Relaxed structures: Ge5C

Films of Ge5C with (11-20) faces were cut to different thicknesses. Each has the bulk's composition, and bare surfaces. Indices refer to the conventional cell of the ordered crystal (P3m1). On the cubic axes of the simpler crystal in which C and Ge aren't told apart, (11-20) is of the type {110}. The in-plane lattice was held at the bulk's, and all atoms relaxed.

The (11-20) surface of Ge5C (P3m1), 3.8 Å film, relaxed in r2SCAN (VASP):
12
Lattice="9.3188 0 0 0 6.5474 0 0 0 14.8866" pbc="T T F"
Ge 0.815 5.081 5.981
Ge 4.071 1.089 6.066
Ge 3.008 5.599 7.05
Ge 6.21 1.438 7.295
C 7.145 3.114 7.272
Ge 9.037 3.32 7.376
Ge 9.037 0.047 7.51
Ge 6.21 4.712 7.591
C 7.145 6.388 7.615
Ge 3.008 2.326 7.837
Ge 4.071 4.362 8.821
Ge 0.815 1.808 8.905

The (11-20) surface of Ge5C (P3m1), 3.8 Å film, relaxed in PBEsol (GPAW):
12
Lattice="9.3551 0 0 0 6.534 0 0 0 14.8866" pbc="T T F"
Ge 4.099 1.047 6.03
Ge 0.836 5.07 5.973
Ge 3.008 5.593 7.103
Ge 6.216 1.447 7.301
C 7.172 3.117 7.263
Ge 9.074 3.328 7.385
Ge 9.074 0.061 7.502
Ge 6.216 4.714 7.585
C 7.172 6.384 7.624
Ge 3.008 2.326 7.783
Ge 0.836 1.803 8.913
Ge 4.099 4.314 8.856

The (11-20) surface of Ge5C (P3m1), 5.7 Å film, relaxed in r2SCAN (VASP):
18
Lattice="9.3188 0 0 0 6.5474 0 0 0 16.7732" pbc="T T F"
Ge 4.052 1.247 5.966
Ge 0.44 5.682 5.99
Ge 2.888 5.691 6.667
Ge 9.097 3.434 6.901
Ge 6.413 1.195 6.955
C 7.254 2.972 7.617
Ge 3.488 1.74 8.387
Ge 0.994 1.897 8.387
Ge 3.806 4.236 8.387
Ge 6.213 4.543 8.387
Ge 9.048 6.182 8.387
C 7.021 6.432 8.387
C 7.254 2.972 9.157
Ge 6.413 1.195 9.818
Ge 9.097 3.434 9.872
Ge 2.888 5.691 10.106
Ge 4.052 1.247 10.808
Ge 0.44 5.682 10.783

The (11-20) surface of Ge5C (P3m1), 5.7 Å film, relaxed in PBEsol (GPAW):
18
Lattice="9.3551 0 0 0 6.534 0 0 0 16.7732" pbc="T T F"
Ge 4.085 1.253 5.955
Ge 0.45 5.726 5.992
Ge 2.881 5.717 6.753
Ge 9.145 3.469 6.937
Ge 6.43 1.196 6.967
C 7.296 2.959 7.627
Ge 3.527 1.649 8.387
Ge 1.006 1.837 8.387
Ge 3.807 4.154 8.387
Ge 6.214 4.528 8.387
Ge 9.051 6.131 8.387
C 7.033 6.399 8.387
C 7.296 2.959 9.146
Ge 6.43 1.196 9.806
Ge 9.145 3.469 9.837
Ge 2.881 5.717 10.021
Ge 4.085 1.253 10.818
Ge 0.45 5.726 10.781

The (11-20) surface of Ge5C (P3m1), 7.5 Å film, relaxed in r2SCAN (VASP):
24
Lattice="9.3188 0 0 0 6.5474 0 0 0 18.6599" pbc="T T F"
Ge 4.146 1.254 5.918
Ge 0.482 5.673 5.932
Ge 2.943 5.754 6.628
Ge 8.985 3.465 6.787
Ge 6.358 1.258 7.168
C 7.181 3.044 7.165
Ge 3.203 1.953 8.19
Ge 0.76 2.009 8.344
Ge 3.945 4.302 8.326
Ge 9.082 6.347 8.288
Ge 6.414 4.345 8.403
C 7.073 6.431 8.427
C 7.073 3.157 10.233
Ge 3.945 1.028 10.334
Ge 6.414 1.071 10.257
Ge 0.76 5.282 10.316
Ge 9.082 3.073 10.372
Ge 3.203 5.226 10.47
Ge 6.358 4.531 11.492
C 7.181 6.317 11.495
Ge 8.985 0.191 11.873
Ge 2.943 2.48 12.032
Ge 0.482 2.399 12.728
Ge 4.146 4.528 12.742

The (11-20) surface of Ge5C (P3m1), 7.5 Å film, relaxed in PBEsol (GPAW):
24
Lattice="9.3551 0 0 0 6.534 0 0 0 18.6599" pbc="T T F"
Ge 4.2 1.26 5.867
Ge 0.478 5.728 5.931
Ge 2.942 5.8 6.671
Ge 9.037 3.499 6.779
Ge 6.387 1.241 7.155
C 7.235 3.023 7.186
Ge 3.233 1.886 8.164
Ge 0.76 1.997 8.331
Ge 3.952 4.269 8.32
Ge 9.083 6.318 8.302
Ge 6.435 4.314 8.44
C 7.068 6.403 8.46
Ge 6.435 1.047 10.22
C 7.068 3.136 10.2
Ge 3.952 1.002 10.34
Ge 0.76 5.264 10.329
Ge 9.083 3.051 10.358
Ge 3.233 5.153 10.496
Ge 6.387 4.508 11.505
C 7.235 6.29 11.474
Ge 9.037 0.232 11.88
Ge 2.942 2.533 11.989
Ge 0.478 2.461 12.729
Ge 4.2 4.527 12.793
